Crystal record: Cd4Cr2O7 (P63/mmc)

The starting structure is that of Zn4InGaO7 (P63/mmc), with In replaced by Cr, Zn replaced by Cd, and Ga replaced by Cr.

VASP relaxed the atoms and the lattice in PBE+U, with PBE PAW potentials (O, Cr_pv, Cd), a 520 eV cutoff, Gaussian smearing of 0.05 eV, U = 3.7 eV on Cr d and 8×8×1 k-points along the computed cell's own vectors. r2SCAN was run once at that geometry, with no U, from the same starting spins. Its potential for Cr has the 3p shell in the core. The spins are collinear and spin–orbit coupling is left out, so no moment has an orbital part. An atom's moment is the part within a sphere round it, so the atoms' moments needn't add up to the cell's. In a test, such moments on V to Ni lay typically 0.2 to 0.4 μB from measured ordered moments. In a test, a search of spin orders like the one below ended with antiparallel spins for three in four known antiferromagnets, and with parallel ones for seven in eight ferromagnets.

Computing times, on virtual CPUs of a shared Intel Xeon server
Method | k-points | Work | Runs | Total CPU time
PBE+U (VASP) | 8×8×1 | 1 cell of 26 atoms, relaxed | 4 | 6.6 h
r2SCAN (VASP) | 8×8×1 | 1 cell of 26 atoms, fixed geometry | 1 | 2 h
A total includes any relaxation, mostly from another method's geometry, and further runs for band edges, spin states, other properties or references, whose cells and meshes can differ.

In a metal, r2SCAN tends to overstate moments. The PBE+U formation energy is against the pure elements, each relaxed by the same method but with no U on Cr. It includes the fitted corrections of Wang et al. (2021) that the Materials Project uses: −0.687 eV for each O and −1.999 eV for each Cr. In a test on known compounds, such values lay typically 0.05 eV per atom from measured enthalpies, and over 0.18 in one case of ten. It doesn't show whether the crystal is stable against other compounds.

The crystal is hexagonal, P63/mmc (No. 194), with a = 3.433 Å, c = 36.592 Å. These and the sites are of the conventional cell, and the computed one has 26 atoms.

Element | Site | Position | Spin moment in PBE+U (μB) | Spin moment in r2SCAN (μB)
O | 4f | 2/3, 1/3, 0.0239 | −0.11 | −0.08
O | 4e | 0, 0, 0.1101 | 0.00 | 0.00
O | 4f | 2/3, 1/3, 0.1953 | −0.01 | 0.00
O | 2b | 0, 0, 1/4 | −0.16 | −0.09
Cr | 2d | 2/3, 1/3, 1/4 | 3.04 | 2.90
Cr | 2a | 0, 0, 0 | 3.11 | 3.06
Cd | 4f | 2/3, 1/3, 0.0848 | 0.00 | 0.00
Cd | 4e | 0, 0, 0.1707 | 0.01 | 0.01

Net spin moment of the 26-atom cell: PBE+U gives 11.96 μB, r2SCAN gives 11.92 μB
Formation energy: PBE+U gives −1.578 eV/atom
Volume: PBE+U gives 14.37 Å³ per atom

In PBE+U the state given has parallel spins, and no gap or one of under 0.1 eV. Its spins started with sizes of 4 μB on Cr. The crystal was first relaxed from a start with parallel spins, and one other pattern of signs was then tried at that geometry. The first state is the one given. The other had antiparallel spins that don't cancel, with a net moment of 5.96 μB for this cell, and lay within 1 meV per atom of Cr of it, above or below. So small a difference leaves the true order open. The relaxation kept the symmetry of the atoms and their starting spins. Any distortions of under 0.02 Å were then averaged out.